Relaxed structures: Sc2MnAgC

Shear strain was applied to Sc2MnAgC between [001] and [110]. The strain is the decrease of the right angle between them, in hundredths of a radian. Indices refer to the conventional cell of the ordered crystal (P4/mmm). Only the atoms relaxed in the strained cells.

Sc2MnAgC (P4/mmm), spin-polarized, relaxed in r2SCAN (VASP):
{"group": "P4/mmm", "cell": {"a": 4.579, "c": 3.901}, "sites": [["Ag", "1c", 0.5, 0.5, 0], ["C", "1b", 0, 0, 0.5], ["Mn", "1a", 0, 0, 0], ["Sc", "2e", 0, 0.5, 0.5]]}

Sc2MnAgC (P4/mmm), spin-polarized, relaxed in PBEsol (GPAW):
{"group": "P4/mmm", "cell": {"a": 4.526, "c": 3.768}, "sites": [["Ag", "1c", 0.5, 0.5, 0], ["C", "1b", 0, 0, 0.5], ["Mn", "1a", 0, 0, 0], ["Sc", "2e", 0, 0.5, 0.5]]}

Sc2MnAgC (P4/mmm), spin-polarized, relaxed in BLYP (Quantum ESPRESSO):
{"group": "P4/mmm", "cell": {"a": 4.648, "c": 3.875}, "sites": [["Ag", "1c", 0.5, 0.5, 0], ["C", "1b", 0, 0, 0.5], ["Mn", "1a", 0, 0, 0], ["Sc", "2e", 0, 0.5, 0.5]]}

Sc2MnAgC (P4/mmm), spin-polarized, relaxed in revTPSS (VASP):
{"group": "P4/mmm", "cell": {"a": 4.553, "c": 3.831}, "sites": [["Ag", "1c", 0.5, 0.5, 0], ["C", "1b", 0, 0, 0.5], ["Mn", "1a", 0, 0, 0], ["Sc", "2e", 0, 0.5, 0.5]]}

Sc2MnAgC (P4/mmm), +0.75% shear strain between [001] and [110], spin-polarized, relaxed in r2SCAN (VASP):
{"group": "C2/m", "cell": {"a": 6.476, "b": 6.476, "c": 3.901, "beta": 90.43}, "sites": [["Ag", "2b", 0, 0.5, 0], ["C", "2c", 0, 0, 0.5], ["Mn", "2a", 0, 0, 0], ["Sc", "4f", 0.25, 0.25, 0.5]]}

Sc2MnAgC (P4/mmm), +0.75% shear strain between [001] and [110], spin-polarized, relaxed in PBEsol (GPAW):
{"group": "C2/m", "cell": {"a": 6.4, "b": 6.4, "c": 3.768, "beta": 90.43}, "sites": [["Ag", "2b", 0, 0.5, 0], ["C", "2c", 0, 0, 0.5], ["Mn", "2a", 0, 0, 0], ["Sc", "4f", 0.25, 0.25, 0.5]]}

Sc2MnAgC (P4/mmm), +0.75% shear strain between [001] and [110], spin-polarized, relaxed in revTPSS (VASP):
{"group": "C2/m", "cell": {"a": 6.439, "b": 6.439, "c": 3.831, "beta": 90.43}, "sites": [["Ag", "2b", 0, 0.5, 0], ["C", "2c", 0, 0, 0.5], ["Mn", "2a", 0, 0, 0], ["Sc", "4f", 0.25, 0.25, 0.5]]}

Sc2MnAgC (P4/mmm), +1.5% shear strain between [001] and [110], spin-polarized, relaxed in r2SCAN (VASP):
{"group": "C2/m", "cell": {"a": 6.476, "b": 6.476, "c": 3.901, "beta": 90.86}, "sites": [["Ag", "2b", 0, 0.5, 0], ["C", "2c", 0, 0, 0.5], ["Mn", "2a", 0, 0, 0], ["Sc", "4f", 0.25, 0.25, 0.5]]}

Sc2MnAgC (P4/mmm), +1.5% shear strain between [001] and [110], spin-polarized, relaxed in PBEsol (GPAW):
{"group": "C2/m", "cell": {"a": 6.401, "b": 6.4, "c": 3.768, "beta": 90.86}, "sites": [["Ag", "2b", 0, 0.5, 0], ["C", "2c", 0, 0, 0.5], ["Mn", "2a", 0, 0, 0], ["Sc", "4f", 0.25, 0.25, 0.5]]}

Sc2MnAgC (P4/mmm), +1.5% shear strain between [001] and [110], spin-polarized, relaxed in revTPSS (VASP):
{"group": "C2/m", "cell": {"a": 6.439, "b": 6.439, "c": 3.831, "beta": 90.86}, "sites": [["Ag", "2b", 0, 0.5, 0], ["C", "2c", 0, 0, 0.5], ["Mn", "2a", 0, 0, 0], ["Sc", "4f", 0.25, 0.25, 0.5]]}

Sc2MnAgC (P4/mmm), +2.25% shear strain between [001] and [110], spin-polarized, relaxed in r2SCAN (VASP):
{"group": "C2/m", "cell": {"a": 6.476, "b": 6.476, "c": 3.901, "beta": 91.29}, "sites": [["Ag", "2b", 0, 0.5, 0], ["C", "2c", 0, 0, 0.5], ["Mn", "2a", 0, 0, 0], ["Sc", "4f", 0.25, 0.25, 0.5]]}

Sc2MnAgC (P4/mmm), +2.25% shear strain between [001] and [110], spin-polarized, relaxed in PBEsol (GPAW):
{"group": "C2/m", "cell": {"a": 6.401, "b": 6.4, "c": 3.768, "beta": 91.29}, "sites": [["Ag", "2b", 0, 0.5, 0], ["C", "2c", 0, 0, 0.5], ["Mn", "2a", 0, 0, 0], ["Sc", "4f", 0.25, 0.25, 0.5]]}

Sc2MnAgC (P4/mmm), +2.25% shear strain between [001] and [110], spin-polarized, relaxed in BLYP (Quantum ESPRESSO):
{"group": "C2/m", "cell": {"a": 6.573, "b": 6.573, "c": 3.876, "beta": 91.29}, "sites": [["Ag", "2b", 0, 0.5, 0], ["C", "2c", 0, 0, 0.5], ["Mn", "2a", 0, 0, 0], ["Sc", "4f", 0.25, 0.25, 0.5]]}

Sc2MnAgC (P4/mmm), +2.25% shear strain between [001] and [110], spin-polarized, relaxed in revTPSS (VASP):
{"group": "C2/m", "cell": {"a": 6.439, "b": 6.439, "c": 3.831, "beta": 91.29}, "sites": [["Ag", "2b", 0, 0.5, 0], ["C", "2c", 0, 0, 0.5], ["Mn", "2a", 0, 0, 0], ["Sc", "4f", 0.25, 0.25, 0.5]]}
